Relaxed structures: WMoO6

One point defect at a time was put into WMoO6: Mo vacancy; W-on-Mo antisite; W vacancy. The perfect cell has 32 atoms. Its lattice was held, and the atoms relaxed.

A neutral Mo vacancy in WMoO6 (P4mm), 32-atom cell, spin-polarized, relaxed in PBEsol (VASP):
{"group": "I4mm", "cell": {"a": 10.608, "c": 7.927}, "sites": [["Mo", "2a", 0, 0, 0.7087], ["Mo", "4b", 0, 0.5, 0.2093], ["O", "2a", 0, 0, 0.1072], ["O", "2a", 0, 0, 0.4977], ["O", "4b", 0, 0.5, 0.4929], ["O", "8c", 0.1229, 0.1229, 0.7659], ["O", "8c", 0.1297, 0.1297, 0.2224], ["O", "8c", 0.2386, 0.2386, 0.5043], ["O", "16e", 0.1223, 0.3748, 0.7478], ["W", "8c", 0.2458, 0.2458, 0.2788]]}

A neutral W vacancy in WMoO6 (P4mm), 32-atom cell, relaxed in PBEsol (VASP):
{"group": "I4mm", "cell": {"a": 10.608, "c": 7.927}, "sites": [["Mo", "8c", 0.2376, 0.2376, 0.9748], ["O", "2a", 0, 0, 0.0453], ["O", "2a", 0, 0, 0.7305], ["O", "4b", 0, 0.5, 0.2674], ["O", "8c", 0.123, 0.123, 0.0385], ["O", "8c", 0.1255, 0.1255, 0.4681], ["O", "8c", 0.23, 0.23, 0.7575], ["O", "16e", 0.1249, 0.3741, 0.5119], ["W", "2a", 0, 0, 0.5163], ["W", "4b", 0, 0.5, 0.0445]]}
